Relaxed structures: BaPdO3

In BaPdO3, every O atom was replaced by S or Se. Each began in the structure of BaPdO3, and the atoms and the lattice relaxed within its symmetry.

BaPdO3 (P63/mmc), unstable to distortion according to a learned potential, relaxed in PBEsol (our DFT code):
{"group": "P6_3/mmc", "cell": {"a": 5.633, "c": 5.265}, "sites": [["Ba", "2c", "1/3", "2/3", 0.25], ["O", "6h", 0.1553, 0.3107, 0.75], ["Pd", "2a", 0, 0, 0]]}

BaPdO3 (P63/mmc), unstable to distortion according to a learned potential, relaxed in N12 (VASP):
{"group": "P6_3/mmc", "cell": {"a": 5.663, "c": 5.254}, "sites": [["Ba", "2c", "1/3", "2/3", 0.25], ["O", "6h", 0.1545, 0.309, 0.75], ["Pd", "2a", 0, 0, 0]]}

BaPdS3 (P63/mmc), unstable to distortion according to a learned potential, relaxed in PBEsol (our DFT code):
{"group": "P6_3/mmc", "cell": {"a": 6.537, "c": 5.975}, "sites": [["Ba", "2c", "1/3", "2/3", 0.25], ["Pd", "2a", 0, 0, 0], ["S", "6h", 0.1642, 0.3284, 0.75]]}

BaPdS3 (P63/mmc), unstable to distortion according to a learned potential, relaxed in N12 (VASP):
{"group": "P6_3/mmc", "cell": {"a": 6.574, "c": 5.965}, "sites": [["Ba", "2c", "1/3", "2/3", 0.25], ["Pd", "2a", 0, 0, 0], ["S", "6h", 0.162, 0.3239, 0.75]]}

BaPdSe3 (P63/mmc), unstable to distortion according to a learned potential, relaxed in PBEsol (our DFT code):
{"group": "P6_3/mmc", "cell": {"a": 6.709, "c": 6.316}, "sites": [["Ba", "2c", "1/3", "2/3", 0.25], ["Pd", "2a", 0, 0, 0], ["Se", "6h", 0.1697, 0.3395, 0.75]]}

BaPdSe3 (P63/mmc), unstable to distortion according to a learned potential, relaxed in N12 (VASP):
{"group": "P6_3/mmc", "cell": {"a": 6.768, "c": 6.325}, "sites": [["Ba", "2c", "1/3", "2/3", 0.25], ["Pd", "2a", 0, 0, 0], ["Se", "6h", 0.1674, 0.3347, 0.75]]}
